Computed properties of Ta4Co7Ni (C2/m)

Ta4Co7Ni was built from Ta4Co7Cu (C2/m; itself made from TaCo2 by substitution) by replacing Cu by Ni.

How was it computed?
PBEsol: plane-wave DFT (VASP), gave the structure
PET-OMat-S: machine-learned potential, relaxed for itself
r2SCAN: meta-GGA DFT (VASP), at the PBEsol geometry

Computing times, on virtual CPUs of a shared server
Method | k-points | One run
PBEsol (VASP) | 7×7×4 | 3.4 min on 16 CPUs
r2SCAN (VASP) | 7×7×4 | 8.4 min on 16 CPUs
PET-OMat-S | n/a | under 1 s on 1 CPU
One run is the wall time to compute the 12-atom cell from scratch, at fixed geometry with those k-points, plus any analysis of its bands, orbitals and charges, which differs between methods.

The density of states is a broadened average over interpolated bands, and can be 20% or more from the value at the Fermi level itself. The spins were started parallel, and another order may lie lower.

Where are the atoms?
data_Ta4Co7Ni
_symmetry_space_group_name_H-M 'C2/m'
_symmetry_Int_Tables_number 12
_cell_length_a 8.112
_cell_length_b 4.705
_cell_length_c 8.152
_cell_angle_alpha 90
_cell_angle_beta 109.56
_cell_angle_gamma 90
loop_
_atom_site_label
_atom_site_fract_x
_atom_site_fract_y
_atom_site_fract_z
Co1 0.25 0.25 0
Co2 0.249 0 0.7497
Co3 0.25 0.25 0.5
Co4 0 0 0.5
Ni1 0 0.5 0
Ta1 0.0628 0 0.1888
Ta2 0.4385 0 0.3139

What is known of its stability?
At 0 K, PET-OMat-S finds it unstable, with imaginary vibration at the zone centre (down to 29i cm⁻¹).

What does the calculation predict?
Property | Method and value
Formation energy (eV/atom) | PBEsol gives −0.259, PET-OMat-S gives −0.228
Spin moment per atom (μB) | PBEsol gives 0.08, r2SCAN gives 0.87
Volume per atom (Å³) | PBEsol gives 12.22, PET-OMat-S gives 12.65
Bulk modulus (GPa) | PET-OMat-S gives 216
Density of states within 0.4 eV of E_F (states/eV per atom) | PBEsol gives 1.36, r2SCAN gives 1.13

It has no band gap in PBEsol, and the states at the Fermi level are mainly Co d.